Relaxed structures: VPt8

The outermost plane of Pt on both faces of a (110) film of VPt8 was replaced by Ni, Pd or Au. The film has 18 atoms in its cell. They relaxed, at the in-plane lattice that an earlier step gave it.

A (110) film of VPt8, about 12 Å thick, relaxed in PBEsol:
18
Lattice="3.8608 0 0 -1.9304 5.8579 0 0 0 22.7043" pbc="T T F"
Pt 0 0 6.55
Pt 1.93 1.93 6.589
Pt 0 3.928 6.589
V 1.93 0 8.326
Pt 0 1.885 8.438
Pt 1.93 3.973 8.438
Pt 0 0 10.317
Pt 1.93 1.918 10.348
Pt 0 3.94 10.348
Pt 1.93 0 12.388
Pt 0 1.918 12.356
Pt 1.93 3.94 12.356
Pt 1.93 1.885 14.266
Pt 0 3.973 14.266
V 0 0 14.378
Pt 0 1.93 16.115
Pt 1.93 3.928 16.115
Pt 1.93 0 16.155

A (110) film of VPt8, about 12 Å thick, relaxed in r2SCAN:
18
Lattice="3.8608 0 0 -1.9304 5.8579 0 0 0 22.7043" pbc="T T F"
Pt 0 0 6.476
Pt 1.93 1.929 6.532
Pt 0 3.928 6.532
V 1.93 0 8.27
Pt 0 1.875 8.403
Pt 1.93 3.983 8.403
Pt 0 0 10.302
Pt 1.93 1.918 10.334
Pt 0 3.94 10.334
Pt 1.93 0 12.403
Pt 0 1.918 12.37
Pt 1.93 3.94 12.37
Pt 1.93 1.875 14.302
Pt 0 3.983 14.302
V 0 0 14.434
Pt 1.93 0 16.228
Pt 0 1.929 16.173
Pt 1.93 3.928 16.173

A (110) film of VPt8, about 12 Å thick, with Ni for the outermost Pt, spin-polarized, relaxed in PBEsol:
18
Lattice="3.8608 0 0 -1.9304 5.8579 0 0 0 22.6065" pbc="T T F"
Ni 0 0 6.794
Ni 1.93 1.757 6.808
Ni 0 4.101 6.808
Pt 0 1.936 8.333
Pt 1.93 3.922 8.333
V 1.93 0 8.383
Pt 0 0 10.243
Pt 1.93 1.919 10.3
Pt 0 3.939 10.3
Pt 0 1.919 12.307
Pt 1.93 3.939 12.307
Pt 1.93 0 12.364
V 0 0 14.224
Pt 1.93 1.936 14.274
Pt 0 3.922 14.274
Ni 1.93 0 15.813
Ni 0 1.757 15.798
Ni 1.93 4.101 15.798

A (110) film of VPt8, about 12 Å thick, with Ni for the outermost Pt, spin-polarized, relaxed in r2SCAN (doubtful):
18
Lattice="3.8608 0 0 -1.9304 5.8579 0 0 0 22.6065" pbc="T T F"
Ni 0 0 6.688
Ni 1.93 1.856 6.734
Ni 0 4.002 6.734
Pt 0 1.901 8.27
Pt 1.93 3.957 8.27
V 1.93 0 8.379
Pt 0 0 10.233
Pt 1.93 1.928 10.275
Pt 0 3.93 10.275
Pt 0 1.928 12.332
Pt 1.93 3.93 12.332
Pt 1.93 0 12.373
V 0 0 14.227
Pt 1.93 1.901 14.337
Pt 0 3.957 14.337
Ni 1.93 0 15.918
Ni 0 1.856 15.873
Ni 1.93 4.002 15.873

A (110) film of VPt8, about 12 Å thick, with Pd for the outermost Pt, relaxed in PBEsol:
18
Lattice="3.8608 0 0 -1.9304 5.8579 0 0 0 22.6065" pbc="T T F"
Pd 0 0 6.515
Pd 1.93 1.923 6.549
Pd 0 3.935 6.549
V 1.93 0 8.372
Pt 0 1.891 8.376
Pt 1.93 3.967 8.376
Pt 0 0 10.253
Pt 1.93 1.918 10.3
Pt 0 3.94 10.3
Pt 0 1.918 12.307
Pt 1.93 3.94 12.307
Pt 1.93 0 12.353
V 0 0 14.234
Pt 1.93 1.891 14.231
Pt 0 3.967 14.231
Pd 1.93 0 16.092
Pd 0 1.923 16.057
Pd 1.93 3.935 16.057

A (110) film of VPt8, about 12 Å thick, with Pd for the outermost Pt, relaxed in r2SCAN:
18
Lattice="3.8608 0 0 -1.9304 5.8579 0 0 0 22.6065" pbc="T T F"
Pd 0 0 6.431
Pd 1.93 1.923 6.478
Pd 0 3.935 6.478
V 1.93 0 8.349
Pt 0 1.879 8.333
Pt 1.93 3.979 8.333
Pt 0 0 10.236
Pt 1.93 1.92 10.283
Pt 0 3.938 10.283
Pt 0 1.92 12.323
Pt 1.93 3.938 12.323
Pt 1.93 0 12.371
V 0 0 14.257
Pt 1.93 1.879 14.274
Pt 0 3.979 14.274
Pd 0 1.923 16.128
Pd 1.93 3.935 16.128
Pd 1.93 0 16.175

A (110) film of VPt8, about 12 Å thick, with Au for the outermost Pt, relaxed in PBEsol:
18
Lattice="3.8608 0 0 -1.9304 5.8579 0 0 0 22.6065" pbc="T T F"
Au 0 0 6.286
Au 1.93 1.94 6.353
Au 0 3.918 6.353
Pt 0 1.863 8.349
Pt 1.93 3.995 8.349
V 1.93 0 8.47
Pt 0 0 10.241
Pt 1.93 1.928 10.284
Pt 0 3.93 10.284
Pt 0 1.928 12.322
Pt 1.93 3.93 12.322
Pt 1.93 0 12.366
V 0 0 14.136
Pt 1.93 1.863 14.257
Pt 0 3.995 14.257
Au 1.93 0 16.32
Au 0 1.94 16.254
Au 1.93 3.918 16.254

A (110) film of VPt8, about 12 Å thick, with Au for the outermost Pt, relaxed in r2SCAN:
18
Lattice="3.8608 0 0 -1.9304 5.8579 0 0 0 22.6065" pbc="T T F"
Au 0 0 6.157
Au 1.93 1.942 6.267
Au 0 3.916 6.267
Pt 0 1.829 8.289
Pt 1.93 4.029 8.289
V 1.93 0 8.46
Pt 0 0 10.229
Pt 1.93 1.935 10.258
Pt 0 3.922 10.258
Pt 0 1.935 12.349
Pt 1.93 3.922 12.349
Pt 1.93 0 12.377
V 0 0 14.146
Pt 1.93 1.829 14.318
Pt 0 4.029 14.318
Au 0 1.942 16.339
Au 1.93 3.916 16.339
Au 1.93 0 16.449
